Relaxed structures: ZnAl2O4

In ZnAl2O4, one Zn atom in 4 was replaced by Ga, In or Sb. All runs used one cell of 28 atoms, in which the atoms and the lattice relaxed.

ZnAl2O4 (I41/amd), relaxed in PBEsol (VASP):
{"group": "I4_1/amd", "origin": 2, "cell": {"a": 5.726, "c": 8.097}, "sites": [["Al", "8d", 0, 0, 0.5], ["O", "16h", 0, 0.0281, 0.264], ["Zn", "4a", 0, 0.25, 0.875]]}

Ga substituting for Zn in ZnAl2O4 (I41/amd), 1 in 4, spin-polarized, relaxed in PBEsol (VASP):
{"group": "P-4m2", "cell": {"a": 5.759, "c": 8.137}, "sites": [["Al", "4j", 0, 0.2506, 0.377], ["Al", "4k", 0.2529, 0.5, 0.1259], ["Ga", "1a", 0, 0, 0], ["O", "4j", 0, 0.2211, 0.611], ["O", "4j", 0, 0.2798, 0.1394], ["O", "4k", 0.2212, 0.5, 0.3607], ["O", "4k", 0.2787, 0.5, 0.8894], ["Zn", "1c", 0.5, 0.5, 0.5], ["Zn", "2g", 0, 0.5, 0.7499]]}

In substituting for Zn in ZnAl2O4 (I41/amd), 1 in 4, spin-polarized, relaxed in PBEsol (VASP):
{"group": "P-4m2", "cell": {"a": 5.802, "c": 8.209}, "sites": [["Al", "4j", 0, 0.2528, 0.3801], ["Al", "4k", 0.2542, 0.5, 0.1297], ["In", "1a", 0, 0, 0], ["O", "4j", 0, 0.2202, 0.6112], ["O", "4j", 0, 0.2908, 0.1491], ["O", "4k", 0.2226, 0.5, 0.3648], ["O", "4k", 0.2786, 0.5, 0.8901], ["Zn", "1c", 0.5, 0.5, 0.5], ["Zn", "2g", 0, 0.5, 0.7493]]}

Sb substituting for Zn in ZnAl2O4 (I41/amd), 1 in 4, relaxed in PBEsol (VASP):
{"group": "P-4m2", "cell": {"a": 5.814, "c": 8.316}, "sites": [["Al", "4j", 0, 0.2542, 0.3832], ["Al", "4k", 0.2562, 0.5, 0.1326], ["O", "4j", 0, 0.2198, 0.6106], ["O", "4j", 0, 0.2945, 0.1565], ["O", "4k", 0.2239, 0.5, 0.3662], ["O", "4k", 0.2784, 0.5, 0.8914], ["Sb", "1a", 0, 0, 0], ["Zn", "1c", 0.5, 0.5, 0.5], ["Zn", "2g", 0, 0.5, 0.7493]]}
